Relaxed structures: W2Mo2S7Te

One point defect at a time was put into W2Mo2S7Te: S vacancy (site 2 of 7); Mo interstitial. The perfect cell has 24 atoms. Its lattice was held, and the atoms relaxed.

W2Mo2S7Te (Cm), relaxed in rVV10:
{"group": "Cm", "cell": {"a": 26.307, "b": 3.258, "c": 5.623, "beta": 102.29}, "sites": [["Mo", "2a", 0.1313, 0.5, 0.9597], ["Mo", "2a", 0.1316, 0, 0.4708], ["S", "2a", 0.0705, 0, 0.7376], ["S", "2a", 0.1906, 0.5, 0.3566], ["S", "2a", 0.1929, 0, 0.8614], ["S", "2a", 0.3103, 0, 0.6435], ["S", "2a", 0.3105, 0.5, 0.1432], ["S", "2a", 0.4326, 0.5, 0.2662], ["S", "2a", 0.4328, 0, 0.7641], ["Te", "2a", 0.0544, 0.5, 0.2212], ["W", "2a", 0.3715, 0.5, 0.5381], ["W", "2a", 0.3717, 0, 0.0376]]}

A neutral S vacancy (site 2 of 7) in W2Mo2S7Te (Cm), 24-atom cell, relaxed in rVV10:
23
Lattice="1.1356 3.2583 -5.507 1.1356 -3.2583 -5.507 -13.1524 1.6291 0.1467" pbc="T T T"
S 0.182 0 -9.529
S -6.278 0 -8.97
Mo -7.946 1.663 -8.326
W -1.735 0 -8.014
S -3.463 1.631 -7.416
S -0.377 -1.629 -6.786
S -9.839 1.597 -6.839
S -0.377 1.628 -6.785
S -6.787 -1.636 -6.179
S -6.787 1.637 -6.179
Mo -8.515 0 -5.59
Mo -8.505 3.258 -5.622
W -2.298 -1.629 -5.263
W -2.298 1.629 -5.262
S -4.028 0 -4.661
S -4.029 3.258 -4.663
Te -10.823 0 -4.159
Te -10.815 3.258 -4.127
S -0.953 0 -4.023
Mo -9.082 1.596 -2.819
W -2.868 0 -2.506
S -4.598 1.627 -1.91
S -10.975 1.662 -1.331

A neutral Mo interstitial in W2Mo2S7Te (Cm), 24-atom cell, relaxed in rVV10 (doubtful: the cells may differ in a second way, such as a distortion that only some of them made, so their differences needn't come from the stated change):
25
Lattice="1.1356 3.2583 -5.507 1.1356 -3.2583 -5.507 -13.1524 1.6291 0.1467" pbc="T T T"
S 0.253 0.001 -10.502
W -1.653 0.001 -8.977
S -3.397 1.659 -8.367
S -6.579 -0.001 -8.105
S -0.302 -1.622 -7.744
S -0.303 1.624 -7.744
Mo -8.247 1.652 -7.468
W -2.217 -1.597 -6.209
W -2.219 1.598 -6.208
S -10.17 1.637 -5.979
S -3.951 3.259 -5.661
S -3.961 0 -5.629
S -7.05 -1.607 -5.347
S -7.046 1.603 -5.348
S -0.835 0.001 -4.997
Mo -8.82 0 -4.774
Mo -8.814 3.257 -4.792
Mo -5.814 3.258 -4.103
W -2.766 0.001 -3.507
Te -11.162 -0.001 -3.326
Te -11.134 3.258 -3.329
S -4.529 1.602 -2.86
S -7.701 -0.001 -2.615
Mo -9.384 1.604 -1.962
S -11.305 1.619 -0.473
